Relaxed structures: Sb4SeS5

One point defect at a time was put into Sb4SeS5: Se-on-Sb antisite (site 2 of 4); Sb vacancy (site 4 of 4); S vacancy (site 2 of 5). The perfect cell has 30 atoms. Its lattice was held, and the atoms relaxed.

Sb4SeS5 (P1), relaxed in PBE+D3(BJ) (VASP):
30
Lattice="-3.9029 6.7594 0.0045 1.9515 -1.1327 -9.1211 -7.8059 -6.7594 -0.0045" pbc="T T T"
Sb -5.857 -5.659 -7.382
Sb -5.857 1.101 -7.377
Sb -1.954 1.101 -7.377
Sb -7.808 -2.239 -7.34
Sb -3.905 -2.239 -7.34
Sb -0.002 -2.239 -7.34
S -7.806 -0.019 -5.93
S -3.903 -0.019 -5.93
S 0 -0.019 -5.93
Se -5.855 -3.375 -5.738
Se -1.952 -3.375 -5.738
Se -1.952 3.384 -5.733
S -7.806 -4.505 -3.228
S -9.757 -1.127 -3.232
S -5.854 -1.127 -3.232
S -1.951 -1.127 -3.232
S -7.806 2.255 -3.224
S -3.903 2.255 -3.224
Sb -7.803 -2.254 -1.812
Sb -3.901 -2.254 -1.812
Sb -9.755 1.13 -1.783
Sb -5.852 1.13 -1.783
Sb -1.949 1.13 -1.783
Sb -3.901 4.506 -1.808
S -7.806 -6.748 -0.032
S -5.855 -3.393 -0.023
S -7.806 0.011 -0.028
S -3.903 0.011 -0.028
S -5.855 3.366 -0.019
S -1.952 3.366 -0.019

A neutral Se-on-Sb antisite (site 2 of 4) in Sb4SeS5 (P1), 30-atom cell, spin-polarized, relaxed in PBE+D3(BJ) (VASP):
30
Lattice="-3.9029 6.7594 0.0045 1.9515 -1.1327 -9.1211 -7.8059 -6.7594 -0.0045" pbc="T T T"
S -2.015 -1.188 -9.055
S -5.821 -1.102 -9.081
S -3.915 2.255 -9.076
Sb -7.83 -2.269 -7.407
Sb -3.879 -2.215 -7.377
Sb -1.955 1.105 -7.364
Sb -5.843 -5.646 -7.305
Sb -0.01 -2.237 -7.305
Sb -5.837 1.096 -7.349
S -7.873 -0.017 -5.938
S -3.929 -0.03 -5.932
S 0.023 0.012 -5.898
Se -5.87 -3.421 -5.759
Se -1.9 -3.333 -5.69
Se -1.94 3.367 -5.731
S -7.527 -4.362 -3.32
S -2.09 -0.974 -3.259
S -3.869 2.045 -3.251
S -9.738 -1.127 -3.2
S -5.875 -1.102 -3.184
S -7.716 2.27 -3.181
Se -2.208 0.989 -2.203
Sb -5.863 -5.577 -1.821
Sb -7.766 -2.309 -1.841
Sb -3.916 -2.247 -1.726
Sb -5.872 1.104 -1.72
Sb -3.786 4.588 -1.628
S -2.057 3.386 -0.066
S -3.899 6.715 -0.122
S -5.827 -3.384 -0.022

A neutral Sb vacancy (site 4 of 4) in Sb4SeS5 (P1), 30-atom cell, relaxed in PBE+D3(BJ) (VASP):
29
Lattice="-3.9029 6.7594 0.0045 1.9515 -1.1327 -9.1211 -7.8059 -6.7594 -0.0045" pbc="T T T"
S 1.934 -1.14 -9.118
Sb -5.907 -5.71 -7.354
Sb -5.778 1.078 -7.351
Sb -7.886 -2.352 -7.313
Sb -3.889 -2.135 -7.252
Sb -3.832 4.571 -7.251
S -7.79 -0.054 -6.005
S -3.995 -0.025 -5.963
S 0.117 -0.01 -5.998
Se -1.956 3.288 -5.875
Se -5.885 -3.414 -5.734
Se -1.907 -3.323 -5.679
S -7.84 -4.461 -3.221
S -9.756 -1.142 -3.212
S -5.966 -1.1 -3.198
S -1.862 -1.035 -3.23
S -7.852 2.167 -3.245
S -3.848 2.265 -3.231
Sb -5.826 -5.592 -1.82
Sb -7.836 -2.258 -1.754
Sb -5.874 1.099 -1.773
Sb -3.892 4.507 -1.791
Sb -3.884 -2.23 -1.684
Sb -1.97 1.138 -1.746
S -5.804 -3.358 -0.128
S -3.922 -0.035 -0.11
S -5.924 3.404 -0.091
S -7.778 0.057 -0.031
S -1.945 3.355 -0.038

A neutral S vacancy (site 2 of 5) in Sb4SeS5 (P1), 30-atom cell, relaxed in PBE+D3(BJ) (VASP):
29
Lattice="-3.9029 6.7594 0.0045 1.9515 -1.1327 -9.1211 -7.8059 -6.7594 -0.0045" pbc="T T T"
S -3.936 2.222 -9.058
Sb -5.82 1.144 -7.497
Sb -1.967 1.088 -7.362
Sb -5.864 -5.713 -7.279
Sb -7.828 -2.214 -7.286
Sb -3.908 -2.238 -7.35
Sb 0.013 -2.245 -7.348
S -3.845 -0.034 -5.983
S -7.924 -0.034 -5.879
S 0.01 -0.035 -5.883
Se -1.952 -3.39 -5.796
Se -5.831 -3.359 -5.714
Se -1.977 3.377 -5.713
S -7.814 -4.473 -3.173
S -5.843 -1.086 -3.22
S -1.944 -1.125 -3.245
S -7.818 2.28 -3.204
S -3.866 2.253 -3.198
Sb -8.083 -2.224 -1.859
Sb -3.893 -2.209 -1.878
Sb -1.94 1.047 -1.827
Sb -5.842 1.103 -1.803
Sb -3.642 4.494 -1.826
Sb -5.854 -5.57 -1.707
S -5.846 -3.489 -0.115
S -9.746 -3.336 -0.091
S -11.667 0.003 -0.007
S -7.824 0.007 -0.032
S -3.908 0.018 -0.019
